Crystal record: Zr3Ge4 (Cmcm)

Zr3Ge4 was derived from Sc3Ge4 (Cmcm) by replacing Sc by Zr.

VASP relaxed the cell in r2SCAN, with PBE PAW potentials (Ge_d, Zr_sv), a 500 eV cutoff, Gaussian smearing of 0.1 eV. A copy was also relaxed with PBEsol (Quantum ESPRESSO) and the machine-learned potential MACE-MPA-0.

Computing times, on virtual CPUs of a shared Intel Xeon server
Method | k-points | One run
r2SCAN (VASP) | 9×9×2 | not given
PBEsol (Quantum ESPRESSO) | 9×9×2 | 2.9 min on 16 CPUs
MACE-MPA-0 | n/a | under 1 s on 1 CPU
One run is the wall time to compute the 14-atom cell from scratch, at fixed geometry with those k-points, plus any analysis of its bands, orbitals and charges, which differs between methods.

The density of states is a broadened average over interpolated bands, and can be 20% or more from the value at the Fermi level itself.

Formation energy (eV/atom): r2SCAN gives −0.691, PBEsol gives −0.738, MACE-MPA-0 gives −0.664
Volume per atom (Å³): r2SCAN gives 18.80, PBEsol gives 18.27, MACE-MPA-0 gives 18.76
Bulk modulus (GPa): MACE-MPA-0 gives 116
Density of states within 0.4 eV of E_F (states/eV per atom): r2SCAN gives 0.39, PBEsol gives 0.41

It has no band gap in r2SCAN, and the states at the Fermi level are mainly Zr d.

At 0 K, MACE-MPA-0 finds it unstable, with imaginary vibration in a supercell of 56 atoms (down to 79i cm⁻¹).

The crystal is orthorhombic (Cmcm). Its primitive cell in extended XYZ format, in Å:
14
Lattice="1.8869 -5.029 0 1.8869 5.029 0 0 0 13.8647" pbc="T T T"
Zr 1.887 -4.268 3.466
Zr 1.887 4.268 10.398
Zr 1.887 -1.531 1.375
Zr 1.887 1.531 12.489
Zr 1.887 1.531 8.308
Zr 1.887 -1.531 5.557
Ge 0 0 0
Ge 0 0 6.932
Ge 1.887 3.088 3.466
Ge 1.887 -3.088 10.398
Ge 1.887 -1.346 8.432
Ge 1.887 1.346 5.433
Ge 1.887 1.346 1.499
Ge 1.887 -1.346 12.365